Relaxed structures from a DFT study of interstitial Mo in Y3Al5O12 (Ia-3d)

They can include metastable forms and reference structures, such as a clean host or a free molecule. Learned potentials proposed many of the starting structures, and made any amorphous part.

A periodic cell (Al20MoO48Y12, charge +4, atomic moments summing to 1.8 μB), relaxed in r2SCAN:
81
Lattice="6.0052 6.0052 -6.0052 6.0052 6.0052 6.0052 6.0052 -6.0052 -6.0052" pbc="T T T"
O 11.634 0.706 -10.18
Al 10.883 -0.838 -9.645
O 13.19 2.293 -8.642
O 9.356 1.34 -8.393
Mo 11.227 1.504 -8.253
Al 12.65 3.816 -7.872
O 8.393 3.396 -7.226
O 7.784 -0.358 -6.611
O 6.594 -4.19 -6.419
O 11.409 1.68 -6.386
O 12.666 4.292 -6.248
Al 9.014 -1.5 -6.04
Al 9.033 4.515 -6.015
Y 8.913 1.507 -5.92
Y 14.937 4.511 -5.934
Al 11.993 6.055 -5.924
O 6.61 1.808 -5.655
O 10.223 -0.373 -5.405
O 7.788 5.654 -5.409
O 13.794 6.438 -5.367
O 5.385 4.359 -5.25
O 8.408 -2.637 -4.793
O 14.368 2.583 -4.793
O 9.608 3.367 -4.791
Y 6.051 -2.889 -4.672
Y 11.993 3.008 -4.542
Al 6.083 2.91 -4.449
O 6.329 -0.569 -4.26
O 12.35 0.573 -4.168
O 11.671 5.405 -4.193
O 15.252 4.731 -3.664
O 8.646 1.203 -3.61
O 9.423 7.206 -3.599
O 4.796 2.454 -3.347
O 7.256 3.588 -3.333
O 13.16 8.449 -3.349
Al 7.442 0.099 -3.078
Al 9.067 8.941 -3.059
Y 10.5 0.009 -3.003
Y 4.452 0.084 -3.04
Al 9.057 2.996 -2.975
Al 14.924 2.966 -2.991
Y 7.674 5.912 -3.046
Al 10.574 6.007 -2.984
Y 13.541 6.008 -2.991
O 10.788 2.346 -2.662
O 13.192 3.613 -2.669
O 4.999 -2.395 -2.591
O 8.238 -1.351 -2.382
O 2.602 1.217 -2.377
O 9.447 4.777 -2.391
O 5.588 5.406 -1.989
O 6.342 0.579 -1.798
O 11.661 6.672 -1.785
Al 11.984 3.01 -1.569
Y 6.043 2.926 -1.452
Y 11.997 9.013 -1.499
O 8.437 2.623 -1.204
O 3.603 3.369 -1.24
O 9.579 8.698 -1.216
O 4.236 -0.357 -0.609
O 10.219 0.32 -0.576
O 7.75 6.335 -0.625
O 11.391 4.241 -0.442
Al 12.061 0.076 -0.067
Al 11.977 6.023 -0.055
Y 3.025 1.507 -0.028
Al 9.034 1.517 0.039
Y 9.018 4.508 -0.013
Al 8.966 7.503 -0.03
Al 6.035 5.922 0.132
O 5.369 1.798 0.396
O 6.588 4.194 0.361
O 10.208 6.398 0.571
O 9.627 2.679 1.262
Al 5.945 3.022 1.517
O 8.641 4.825 2.413
O 4.74 3.669 2.656
Al 8.852 3.098 2.968
Al 7.483 6 3.049
O 6.344 5.358 4.256

A periodic cell (Al20MoO48Y12, charge +2, atomic moments summing to 1.8 μB), relaxed in r2SCAN:
81
Lattice="6.0052 6.0052 -6.0052 6.0052 6.0052 6.0052 6.0052 -6.0052 -6.0052" pbc="T T T"
O 11.703 0.575 -10.34
Al 10.9 -0.909 -9.759
O 13.175 2.363 -8.61
Mo 11.147 1.295 -8.418
O 9.165 1.322 -8.298
Al 12.122 3.222 -7.428
O 8.354 3.445 -7.199
O 7.785 -0.397 -6.583
O 6.646 -4.177 -6.411
O 11.444 1.869 -6.358
O 12.675 4.336 -6.29
Y 14.918 4.507 -6.056
Al 9.039 -1.495 -6.041
Y 8.959 1.515 -5.984
Al 9.049 4.525 -6.007
O 6.636 1.756 -5.685
O 10.272 -0.341 -5.481
O 7.828 5.667 -5.429
O 13.805 6.443 -5.388
O 5.398 4.254 -5.345
O 8.438 -2.62 -4.79
O 14.351 2.587 -4.817
O 9.636 3.384 -4.788
Y 6.053 -2.928 -4.556
Al 6.11 2.846 -4.478
Y 11.989 3.044 -4.472
O 6.348 -0.597 -4.213
O 12.372 0.607 -4.17
O 11.666 5.433 -4.213
O 15.253 4.707 -3.729
O 8.645 1.192 -3.617
O 9.414 7.236 -3.594
O 4.806 2.436 -3.376
O 7.298 3.54 -3.396
O 13.165 8.475 -3.37
Y 7.665 5.906 -3.074
Y 4.499 0.033 -3.006
Al 7.495 0.004 -3.011
Y 10.487 -0.004 -2.998
Al 9.055 2.975 -2.992
Al 14.945 2.963 -3.015
Al 10.567 6.031 -2.993
Y 13.567 6.012 -2.992
O 4.8 -2.467 -2.58
O 10.803 2.372 -2.628
O 13.206 3.612 -2.641
O 8.581 -1.242 -2.4
O 2.633 1.213 -2.394
O 9.45 4.784 -2.401
O 5.659 5.215 -2.132
O 6.379 0.629 -1.794
O 11.673 6.638 -1.782
Y 6.056 2.97 -1.49
Al 12.002 3.025 -1.512
Y 12.012 9.005 -1.512
O 3.607 3.371 -1.254
O 8.447 2.636 -1.21
O 9.619 8.658 -1.216
O 4.259 -0.356 -0.616
O 10.241 0.335 -0.588
O 7.758 6.355 -0.634
O 11.382 4.229 -0.387
Al 12.088 0.088 -0.094
Al 6.02 0.081 0.043
Y 3.041 1.529 -0.016
Al 9.047 1.515 0.024
Y 9.029 4.501 0.001
Al 12.008 5.988 -0.03
Al 8.99 7.498 -0.024
Al 6.064 6.017 0.124
O 6.595 4.242 0.344
O 5.386 1.826 0.374
O 10.22 6.389 0.588
O 9.616 2.659 1.25
Al 5.97 3.053 1.496
O 8.645 4.818 2.402
O 4.773 3.66 2.64
Al 3.035 3.007 2.983
Al 8.893 3.07 3.003
Al 7.503 6.004 3.032
O 6.362 5.377 4.238

A periodic cell (Al20MoO48Y12), relaxed in r2SCAN:
81
Lattice="6.0052 6.0052 -6.0052 6.0052 6.0052 6.0052 6.0052 -6.0052 -6.0052" pbc="T T T"
O 11.717 0.34 -10.212
Al 10.517 -0.042 -8.989
O 13.215 2.665 -8.712
O 9.395 1.202 -8.415
Al 11.992 3.046 -7.513
O 8.37 3.357 -7.214
O 7.807 -0.385 -6.6
O 11.418 1.802 -6.391
O 12.651 4.212 -6.359
O 6.346 -4.203 -6.303
Al 9.052 -1.506 -6.027
Al 11.982 0.006 -5.964
Y 9.008 1.501 -6.005
Al 9.03 4.51 -6.049
Y 15.001 4.506 -5.993
Al 12.053 5.976 -6
O 7.807 5.708 -5.665
O 6.631 1.783 -5.647
O 10.217 -0.353 -5.367
O 13.793 6.367 -5.382
O 8.668 -2.704 -4.803
O 14.39 2.644 -4.785
O 9.604 3.388 -4.805
Y 5.716 -2.705 -4.505
Al 6.007 2.985 -4.523
Y 12.013 3.003 -4.504
O 6.396 -0.531 -4.236
O 12.371 0.625 -4.225
O 11.625 5.412 -4.205
O 8.65 1.222 -3.627
O 15.368 4.798 -3.643
O 4.792 2.402 -3.394
O 7.24 3.537 -3.393
O 13.233 8.385 -3.364
O 9.304 7.208 -3.338
Y 4.504 0.03 -3.033
Al 7.526 0.02 -3.004
Y 10.51 0.014 -3.016
Al 9.04 2.961 -3.008
Al 15.01 3.034 -3.046
Al 10.505 5.985 -2.959
Y 13.513 6.007 -3.005
Al 14.973 9.003 -2.973
Y 7.508 5.71 -2.709
O 10.804 2.364 -2.65
O 13.213 3.599 -2.618
O 4.694 -2.367 -2.546
O 2.613 1.234 -2.471
O 8.678 -1.168 -2.402
O 9.467 4.692 -2.367
O 6.398 0.603 -1.788
O 11.658 6.646 -1.795
O 5.55 5.371 -1.69
Y 6.036 2.973 -1.503
Al 11.968 3.025 -1.497
Y 12.025 8.996 -1.502
O 3.639 3.462 -1.315
O 8.408 2.614 -1.214
O 9.611 8.678 -1.17
O 4.317 -0.457 -0.636
O 10.179 0.333 -0.602
O 11.376 4.317 -0.458
O 7.776 6.396 -0.535
Y 3.297 1.502 -0.299
Al 8.992 1.484 0.001
Y 8.98 4.506 0.03
Al 12.017 6.049 -0.032
Al 9.009 7.526 0.017
O 11.411 10.179 0.331
O 5.471 1.77 0.389
O 6.608 4.217 0.389
O 10.224 6.397 0.601
O 9.546 2.614 1.233
Mo 1.505 1.502 1.499
Al 6.024 3.002 1.518
O 8.617 4.79 2.4
O 4.836 3.605 2.67
Al 7.489 6.006 2.983
Al 3.075 3.075 3.074
O 6.338 5.405 4.172
Al 5.936 5.935 5.934

A periodic cell (Al20MoO48Y12, charge +6), relaxed in r2SCAN:
81
Lattice="6.0052 6.0052 -6.0052 6.0052 6.0052 6.0052 6.0052 -6.0052 -6.0052" pbc="T T T"
O 11.613 0.814 -10.053
Al 10.866 -0.772 -9.66
O 12.997 2.397 -8.548
O 9.485 1.424 -8.383
Mo 11.268 1.578 -8.178
O 11.557 -0.412 -7.977
O 8.38 3.381 -7.237
O 7.79 -0.339 -6.62
O 6.577 -4.198 -6.414
O 11.347 1.659 -6.407
O 12.644 4.232 -6.222
Al 9.021 -1.491 -6.039
Al 9.012 4.512 -6.018
Y 8.861 1.522 -5.883
Y 14.921 4.496 -5.931
Al 11.962 5.998 -5.88
O 6.585 1.816 -5.629
O 10.227 -0.353 -5.398
O 7.763 5.659 -5.405
O 13.775 6.414 -5.374
O 5.386 4.413 -5.209
O 8.398 -2.637 -4.788
O 14.394 2.588 -4.77
O 9.593 3.375 -4.785
Y 6.047 -2.878 -4.72
Y 12.01 3.004 -4.5
Al 6.069 2.94 -4.437
O 6.311 -0.617 -4.276
O 12.338 0.592 -4.17
O 11.653 5.395 -4.158
O 8.627 1.238 -3.62
O 15.255 4.761 -3.623
O 9.375 7.229 -3.565
O 13.187 8.423 -3.353
O 4.815 2.42 -3.323
O 7.22 3.63 -3.297
Al 7.468 0.083 -3.166
Y 4.401 0.145 -3.119
Y 7.694 5.885 -3.07
Y 10.49 0.017 -2.982
Al 9.059 3.002 -2.969
Al 14.925 2.985 -2.968
Al 10.555 6.026 -2.963
Y 13.515 6.013 -3.001
O 10.777 2.338 -2.654
O 13.191 3.621 -2.658
O 4.901 -2.465 -2.577
O 8.293 -1.34 -2.429
O 2.583 1.237 -2.356
O 9.439 4.778 -2.381
Al 6.562 -1.877 -1.906
O 6.328 0.27 -1.834
O 11.661 6.694 -1.788
Al 11.975 3.009 -1.572
Y 11.999 9.004 -1.509
Y 6.058 2.853 -1.44
O 8.406 2.586 -1.219
O 3.644 3.386 -1.231
O 9.559 8.707 -1.23
O 4.218 -0.371 -0.603
O 7.704 6.354 -0.623
O 10.228 0.319 -0.539
O 11.382 4.249 -0.464
Al 12.067 0.063 -0.119
Al 11.961 6.025 -0.077
Y 3.023 1.506 -0.033
Al 9.018 1.506 0.044
Y 9.01 4.506 -0.039
Al 8.947 7.513 -0.039
Al 6.049 5.868 0.191
O 6.584 4.156 0.333
O 5.382 1.753 0.386
O 10.194 6.397 0.543
O 9.604 2.694 1.25
Al 5.966 2.984 1.51
O 8.619 4.862 2.383
O 4.777 3.665 2.636
Al 3.107 2.993 2.942
Al 8.839 3.158 2.938
Al 7.47 6.026 3.051
O 6.339 5.348 4.239

A periodic cell (Al20MoO48Y12, charge +1, atomic moments summing to 0.9 μB), relaxed in r2SCAN:
81
Lattice="6.0052 6.0052 -6.0052 6.0052 6.0052 6.0052 6.0052 -6.0052 -6.0052" pbc="T T T"
O 11.741 0.586 -10.355
Al 10.87 -0.843 -9.727
O 13.23 2.415 -8.603
Mo 11.18 1.32 -8.426
O 9.108 1.318 -8.302
Al 12.129 3.227 -7.438
O 8.348 3.456 -7.198
O 7.78 -0.403 -6.579
O 6.654 -4.18 -6.421
O 11.455 1.881 -6.341
O 12.681 4.335 -6.286
Y 14.929 4.506 -6.052
Al 9.039 -1.498 -6.046
Y 8.972 1.513 -6.022
Al 9.05 4.526 -6.001
O 6.625 1.765 -5.692
O 10.271 -0.347 -5.482
O 7.832 5.667 -5.446
O 13.806 6.44 -5.384
O 5.379 4.272 -5.326
O 8.449 -2.617 -4.793
O 14.352 2.581 -4.817
O 9.645 3.381 -4.795
Y 6.053 -2.945 -4.525
Al 6.091 2.856 -4.48
Y 11.988 3.044 -4.469
O 6.355 -0.587 -4.215
O 12.37 0.601 -4.174
O 11.655 5.431 -4.214
O 15.241 4.691 -3.732
O 8.655 1.188 -3.625
O 9.427 7.246 -3.599
O 4.798 2.4 -3.379
O 7.303 3.508 -3.412
O 13.152 8.485 -3.377
Y 4.503 0.012 -3
Al 7.503 0.008 -3.014
Y 10.487 0.001 -3.006
Al 14.95 2.949 -3.017
Al 9.048 2.982 -3.001
Y 7.614 5.952 -3.049
Al 10.547 6.02 -2.993
Y 13.561 6.004 -2.984
O 4.791 -2.427 -2.563
O 10.8 2.375 -2.625
O 13.206 3.602 -2.638
O 8.6 -1.227 -2.394
O 2.63 1.199 -2.397
O 9.438 4.78 -2.386
O 5.671 5.15 -2.129
O 6.387 0.615 -1.79
O 11.663 6.626 -1.782
Y 6.061 2.974 -1.508
Al 12 3.026 -1.506
Y 12.017 9.001 -1.517
O 3.595 3.362 -1.257
O 8.445 2.626 -1.21
O 9.638 8.66 -1.206
O 4.263 -0.353 -0.608
O 10.244 0.341 -0.583
O 7.766 6.362 -0.618
O 11.378 4.225 -0.382
Al 6.022 0.08 0.044
Y 3.041 1.526 -0.01
Al 9.046 1.514 0.028
Y 9.027 4.5 -0.01
Al 12.006 5.985 -0.025
Al 9 7.497 -0.02
Al 6.057 6.024 0.099
O 6.593 4.246 0.338
O 5.391 1.829 0.367
O 10.222 6.382 0.591
O 9.611 2.657 1.251
Al 5.963 3.06 1.486
O 8.639 4.807 2.399
O 4.772 3.667 2.636
Al 3.035 3.01 2.984
Al 8.899 3.049 3.01
Al 7.501 5.994 3.026
O 6.356 5.373 4.235
Al 6.092 6.09 5.914

A periodic cell (Al20MoO48Y12, charge +3, atomic moments summing to 2.8 μB), relaxed in r2SCAN:
81
Lattice="6.0052 6.0052 -6.0052 6.0052 6.0052 6.0052 6.0052 -6.0052 -6.0052" pbc="T T T"
O 11.637 0.687 -10.258
Al 10.872 -0.81 -9.668
O 13.25 2.313 -8.644
O 9.265 1.329 -8.343
Mo 11.259 1.502 -8.269
Al 12.662 3.803 -7.867
O 8.383 3.428 -7.227
O 7.777 -0.373 -6.593
O 6.601 -4.192 -6.438
O 11.343 1.692 -6.275
O 12.676 4.302 -6.249
Al 9.008 -1.505 -6.035
Y 8.974 1.505 -5.979
Al 9.032 4.522 -6.01
Y 14.941 4.51 -5.939
Al 12 6.065 -5.921
O 6.612 1.806 -5.658
O 10.226 -0.411 -5.387
O 7.791 5.662 -5.412
O 13.797 6.44 -5.367
O 5.377 4.343 -5.259
O 8.411 -2.647 -4.796
O 14.369 2.581 -4.796
O 9.589 3.386 -4.781
Y 6.047 -2.909 -4.675
Y 11.976 3.008 -4.555
Al 6.08 2.901 -4.45
O 6.328 -0.565 -4.254
O 11.67 5.413 -4.195
O 12.359 0.562 -4.143
O 15.251 4.718 -3.674
O 8.653 1.205 -3.612
O 9.437 7.207 -3.607
O 13.143 8.46 -3.358
O 4.794 2.433 -3.348
O 7.251 3.58 -3.333
Al 7.446 0.106 -3.078
Y 7.675 5.925 -3.05
Al 9.068 8.939 -3.054
Y 10.499 0.009 -3.004
Y 4.45 0.065 -3.031
Al 9.049 2.996 -2.983
Al 14.923 2.955 -2.998
Al 10.572 6.002 -2.983
Y 13.556 6.013 -2.971
O 10.783 2.355 -2.658
O 13.196 3.606 -2.668
O 5.022 -2.372 -2.604
O 8.248 -1.34 -2.378
O 2.609 1.204 -2.374
O 9.438 4.781 -2.384
O 5.602 5.382 -2.025
O 6.345 0.587 -1.797
O 11.659 6.665 -1.779
Al 11.985 3.018 -1.569
Y 6.029 2.949 -1.454
Y 12.006 9.012 -1.496
O 8.429 2.628 -1.204
O 3.599 3.367 -1.244
O 9.594 8.699 -1.208
O 4.243 -0.354 -0.604
O 10.208 0.319 -0.595
O 7.745 6.347 -0.622
O 11.384 4.238 -0.434
Al 12.056 0.08 -0.068
Y 3.025 1.505 -0.029
Al 9.032 1.517 0.032
Y 9.01 4.513 -0.008
Al 11.986 6.022 -0.046
Al 8.97 7.503 -0.029
Al 6.024 5.969 0.14
O 5.369 1.811 0.387
O 6.583 4.217 0.355
O 10.207 6.394 0.575
O 9.623 2.673 1.257
Al 5.939 3.041 1.508
O 8.647 4.805 2.417
O 4.739 3.671 2.659
Al 8.858 3.054 2.98
Al 7.493 5.98 3.061
O 6.342 5.351 4.261

A periodic cell (Al20MoO48Y12, charge +6), relaxed in r2SCAN:
81
Lattice="6.0052 6.0052 -6.0052 6.0052 6.0052 6.0052 6.0052 -6.0052 -6.0052" pbc="T T T"
O 11.587 0.57 -10.251
Al 10.498 -0.017 -9.006
Al 9.082 2.921 -8.963
O 13.258 2.336 -8.713
O 9.409 1.188 -8.34
Al 12.08 2.907 -7.516
O 8.453 3.397 -7.199
O 7.913 -0.402 -6.596
O 6.446 -4.219 -6.408
O 12.697 4.156 -6.445
O 11.48 1.743 -6.317
Al 12.374 5.887 -6.101
Al 9.132 -1.536 -6.007
Y 9.108 1.492 -6.008
Y 15.1 4.387 -6.016
Al 17.937 5.962 -6.002
Al 8.931 4.489 -5.928
Al 6.313 -0.118 -5.844
O 6.637 1.699 -5.633
O 10.314 -0.402 -5.354
O 7.719 5.659 -5.407
O 13.959 6.289 -5.402
O 8.418 -2.696 -4.87
O 14.35 2.746 -4.727
O 9.585 3.418 -4.706
Al 10.57 6.437 -4.572
Y 5.963 -3.054 -4.473
Al 6.01 2.91 -4.496
Y 11.968 3.111 -4.47
O 11.843 5.355 -4.281
O 6.361 -0.642 -4.136
O 8.665 1.12 -3.644
O 15.407 4.771 -3.602
O 9.429 7.144 -3.477
O 4.798 2.298 -3.377
O 7.247 3.541 -3.35
O 13.292 8.384 -3.344
Al 8.968 -2.947 -3.125
Y 7.386 5.889 -3.139
Al 7.553 -0.055 -2.974
Y 10.531 -0.061 -3.005
Al 8.972 2.814 -3.027
Al 3.052 3.053 -3.01
Y 13.583 5.942 -2.987
Y 4.569 -0.086 -2.874
O 10.772 2.402 -2.656
O 4.817 -2.424 -2.565
O 13.244 3.589 -2.551
O 2.665 1.148 -2.503
O 8.682 -1.274 -2.406
O 9.419 5.013 -2.148
O 6.425 0.579 -1.751
O 5.639 5.343 -1.82
O 11.672 6.659 -1.702
Y 5.996 2.937 -1.509
Al 11.927 3.076 -1.502
Mo 9.914 6.623 -1.468
Y 12.198 9.093 -1.477
O 9.622 8.439 -1.362
O 8.462 2.568 -1.218
O 3.682 3.331 -1.238
O 10.254 0.256 -0.693
O 7.838 6.373 -0.747
O 4.156 -0.243 -0.25
Y 2.602 1.587 -0.327
O 11.415 4.314 -0.321
Al 5.962 5.923 -0.097
Al 9.127 1.405 -0.029
Y 8.913 4.274 0.138
O 6.623 4.166 0.345
O 11.422 10.143 0.368
O 9.98 6.426 0.467
O 5.455 1.69 0.556
Al 8.278 7.148 0.774
O 9.669 2.529 1.232
Al 6.069 3.017 1.561
O 6.763 6.563 1.63
O 8.733 4.725 2.391
O 4.82 3.573 2.668
Al 7.571 5.857 3.051
O 6.405 5.371 4.208

A periodic cell (Al20MoO48Y12, charge +4, atomic moments summing to 1.8 μB), relaxed in r2SCAN:
81
Lattice="6.0052 6.0052 -6.0052 6.0052 6.0052 6.0052 6.0052 -6.0052 -6.0052" pbc="T T T"
O 11.584 0.486 -10.174
O 13.167 2.166 -8.732
Mo 11.105 1.378 -8.447
O 9.241 1.347 -8.295
Al 12.527 3.447 -7.662
O 8.361 3.423 -7.207
O 7.771 -0.386 -6.597
O 11.584 1.801 -6.609
O 6.582 -4.195 -6.362
O 12.638 4.314 -6.209
Al 9.04 -1.479 -6.046
Al 9.035 4.51 -5.996
Y 14.913 4.52 -5.961
Y 8.892 1.504 -5.932
Al 11.987 6.067 -5.921
O 6.635 1.766 -5.67
O 10.256 -0.297 -5.479
O 5.427 4.283 -5.372
O 7.8 5.653 -5.398
O 13.776 6.454 -5.38
O 8.441 -2.606 -4.789
O 14.365 2.593 -4.792
O 9.627 3.329 -4.795
Y 6.122 -2.823 -4.626
Al 6.172 2.894 -4.493
Y 11.99 3.008 -4.519
O 6.317 -0.563 -4.245
O 12.36 0.612 -4.219
O 11.658 5.415 -4.184
O 15.209 4.767 -3.684
O 8.627 1.137 -3.566
Al 4.9 4.842 -3.6
O 9.431 7.21 -3.605
O 4.832 2.795 -3.358
O 7.305 3.574 -3.352
O 13.129 8.458 -3.342
Y 4.465 -0.018 -2.985
Al 7.427 0.005 -3.003
Y 10.522 0.017 -3.028
Al 9.069 2.97 -2.958
Al 14.894 2.996 -2.988
Y 7.687 5.895 -3.05
Al 10.566 6.013 -2.971
Y 13.515 6.012 -2.99
Al 9.038 8.94 -3.042
O 4.962 -2.466 -2.602
O 10.791 2.328 -2.644
O 13.166 3.595 -2.649
O 2.659 1.225 -2.418
O 9.462 4.761 -2.391
O 8.135 -1.481 -2.325
O 5.593 5.362 -1.967
O 6.312 0.647 -1.8
O 11.645 6.668 -1.762
Al 11.969 2.994 -1.53
Y 11.963 9.025 -1.488
Y 6.087 2.927 -1.425
O 8.457 2.631 -1.181
O 3.585 3.371 -1.238
O 9.567 8.671 -1.212
O 4.234 -0.366 -0.607
O 10.209 0.305 -0.598
O 7.801 6.314 -0.627
O 11.375 4.238 -0.418
Al 12.049 0.044 -0.058
Y 3.026 1.514 -0.017
Y 9.039 4.5 0.009
Al 11.979 6.014 -0.04
Al 8.989 7.495 -0.003
Al 9.046 1.505 0.054
Al 6.071 5.955 0.054
O 5.353 1.812 0.406
O 6.586 4.21 0.374
O 10.225 6.412 0.636
O 9.637 2.633 1.308
Al 5.924 3.042 1.526
O 8.63 4.815 2.41
O 4.717 3.696 2.667
Al 8.813 3.096 2.993
Al 7.494 6.033 3.012
O 6.362 5.403 4.226

A periodic cell (Al20MoO48Y12, charge +3, atomic moments summing to 2.8 μB), relaxed in r2SCAN:
81
Lattice="6.0052 6.0052 -6.0052 6.0052 6.0052 6.0052 6.0052 -6.0052 -6.0052" pbc="T T T"
O 11.646 0.589 -10.258
Al 9.057 -2.886 -9.004
Al 10.486 0.02 -9.046
O 13.242 2.378 -8.663
O 9.351 1.231 -8.426
Al 12.022 3.005 -7.547
O 8.412 3.601 -7.252
O 7.762 -0.36 -6.695
O 11.342 1.809 -6.454
O 6.579 -4.243 -6.395
O 12.617 4.217 -6.396
Al 8.954 -1.494 -6.062
Al 11.858 0 -6.091
Y 14.971 4.547 -6.063
Al 6.038 -0.019 -6.032
Y 8.972 1.494 -6.036
Al 9.16 4.507 -5.881
O 6.574 1.787 -5.684
O 7.816 5.636 -5.726
O 10.146 -0.357 -5.475
O 13.78 6.383 -5.383
O 14.438 2.555 -4.879
O 8.357 -2.618 -4.844
O 9.635 3.323 -4.767
Y 6.022 -3.014 -4.552
Al 5.968 2.992 -4.526
Y 11.926 3.041 -4.529
O 6.396 -0.595 -4.259
O 12.158 0.711 -4.326
O 11.607 5.401 -4.235
O 8.636 1.227 -3.672
O 9.327 7.197 -3.673
O 15.351 4.819 -3.643
O 4.749 2.376 -3.368
O 7.208 3.627 -3.435
O 13.217 8.408 -3.36
Al 8.993 -2.947 -3.102
Al 7.544 0.013 -3.051
Y 10.519 0.001 -3.029
Al 8.98 2.961 -3.023
Y 7.461 6.012 -3.039
Al 10.47 6.003 -3.042
Y 13.465 6.017 -3.026
Y 4.663 -0.066 -2.941
O 4.798 -2.41 -2.69
O 13.256 3.529 -2.698
O 10.762 2.424 -2.625
O 8.634 -1.209 -2.444
O 9.319 4.802 -2.432
O 2.599 0.969 -2.306
Al 1.898 -0.689 -1.867
O 6.43 0.608 -1.805
O 5.625 5.417 -1.836
O 11.524 6.61 -1.769
Y 6.017 3.013 -1.527
Al 12.025 2.97 -1.538
Y 11.907 8.975 -1.546
O 9.649 8.733 -1.354
O 8.361 2.61 -1.263
O 3.587 3.362 -1.242
O 4.274 -0.375 -0.616
O 10.161 0.372 -0.622
O 7.815 6.415 -0.507
O 11.419 4.226 -0.413
Al 9.168 7.554 -0.261
Y 9.083 4.424 -0.177
Al 6.043 0.023 -0.006
Al 11.886 0.001 -0.012
Al 8.962 1.498 -0.029
Y 3.064 1.554 0.036
O 5.429 1.805 0.336
O 6.615 4.268 0.325
O 11.326 10.205 0.381
O 10.146 6.38 0.67
O 9.595 2.65 1.155
Al 6.034 3.038 1.466
Mo 8.106 6.563 1.701
O 4.766 3.609 2.532
O 8.588 4.737 2.534
Al 9.037 2.934 2.918
O 6.202 5.289 4.249

A periodic cell (Al20MoO48Y12, charge +1, atomic moments summing to 1 μB), relaxed in r2SCAN:
81
Lattice="6.0052 6.0052 -6.0052 6.0052 6.0052 6.0052 6.0052 -6.0052 -6.0052" pbc="T T T"
O 11.714 0.386 -10.204
Al 10.508 -0.035 -8.98
O 13.201 2.64 -8.707
O 9.393 1.21 -8.414
Al 11.979 3.046 -7.506
O 8.381 3.359 -7.22
O 7.802 -0.381 -6.604
O 11.409 1.795 -6.392
O 12.639 4.217 -6.362
O 6.431 -4.202 -6.296
Al 9.034 -1.507 -6.022
Al 11.97 0.001 -5.957
Y 9.004 1.502 -6.002
Al 9.042 4.503 -6.05
Y 14.997 4.512 -5.998
Al 12.041 5.982 -6.002
O 6.626 1.788 -5.649
O 7.819 5.706 -5.65
O 10.208 -0.364 -5.362
O 13.789 6.38 -5.393
O 8.586 -2.718 -4.806
O 14.396 2.648 -4.79
O 9.611 3.391 -4.798
Y 5.766 -2.684 -4.512
Al 6.007 2.989 -4.521
Y 12.016 3 -4.506
Mo 7.515 7.429 -4.432
O 6.391 -0.53 -4.234
O 12.368 0.618 -4.228
O 11.626 5.412 -4.212
O 8.651 1.226 -3.62
O 15.372 4.805 -3.647
O 4.794 2.403 -3.384
O 7.236 3.543 -3.378
O 9.309 7.204 -3.372
O 13.235 8.395 -3.377
Al 15.01 3.044 -3.055
Y 4.507 0.036 -3.042
Al 7.523 0.028 -2.999
Y 10.509 0.014 -3.016
Al 9.05 2.957 -3.004
Al 10.514 5.977 -2.964
Y 13.514 6.015 -3.012
Al 14.984 9.004 -2.979
Al 9.077 -2.92 -2.928
O 4.715 -2.353 -2.577
O 10.812 2.362 -2.64
O 13.219 3.604 -2.623
Y 7.508 5.65 -2.638
O 2.621 1.231 -2.479
O 8.669 -1.17 -2.403
O 9.466 4.697 -2.355
O 6.383 0.613 -1.792
O 11.656 6.647 -1.8
O 5.549 5.36 -1.694
Y 6.033 2.955 -1.496
Al 11.986 3.021 -1.497
Y 12.028 9.001 -1.507
O 3.632 3.449 -1.304
O 8.405 2.627 -1.207
O 9.604 8.675 -1.179
O 4.295 -0.425 -0.65
O 10.194 0.345 -0.599
O 7.78 6.382 -0.533
O 11.382 4.304 -0.444
Y 3.247 1.51 -0.335
Al 9.001 1.493 0.004
Y 8.985 4.498 0.049
Al 12.018 6.055 -0.039
Al 9.011 7.524 0.016
O 11.419 10.192 0.336
O 5.422 1.776 0.375
O 6.609 4.21 0.377
O 10.223 6.386 0.602
O 9.591 2.626 1.227
Al 6.012 2.998 1.51
O 8.633 4.793 2.389
O 4.82 3.601 2.659
Al 7.492 6.001 2.973
O 6.344 5.405 4.17
Al 5.94 5.935 5.919
